Relaxed structures: WO3

One point defect at a time was put into WO3: O vacancy (next to 1 W); O vacancy (next to 2 W); W vacancy. The perfect cell has 32 atoms. Its lattice was held, and the atoms relaxed.

A neutral O vacancy (next to 2 W) in WO3 (P4/nmm), 32-atom cell, relaxed in PBE:
{"group": "C2/m", "cell": {"a": 8.03, "b": 15.112, "c": 8.556, "beta": 117.98}, "sites": [["O", "2b", 0, 0.5, 0], ["O", "4f", 0.25, 0.25, 0.5], ["O", "4g", 0, 0.2493, 0], ["O", "4i", 0.1143, 0.5, 0.7339], ["O", "4i", 0.1345, 0, 0.7898], ["O", "4i", 0.2048, 0, 0.5122], ["O", "8j", 0.1183, 0.2465, 0.7504], ["O", "8j", 0.1278, 0.3749, 0.2489], ["O", "8j", 0.1372, 0.1186, 0.238], ["W", "4i", 0.0914, 0.5, 0.2417], ["W", "4i", 0.1084, 0, 0.2785], ["W", "8j", 0.1628, 0.2517, 0.2489]]}

A neutral W vacancy in WO3 (P4/nmm), 32-atom cell, spin-polarized, relaxed in PBE:
{"group": "I4mm", "cell": {"a": 10.686, "c": 8.03}, "sites": [["O", "2a", 0, 0, 0.1052], ["O", "2a", 0, 0, 0.4993], ["O", "4b", 0, 0.5, 0.4944], ["O", "8c", 0.1226, 0.1226, 0.7695], ["O", "8c", 0.1315, 0.1315, 0.217], ["O", "8c", 0.2351, 0.2351, 0.5006], ["O", "16e", 0.1223, 0.3738, 0.7483], ["W", "2a", 0, 0, 0.711], ["W", "4b", 0, 0.5, 0.2123], ["W", "8c", 0.2446, 0.2446, 0.2803]]}
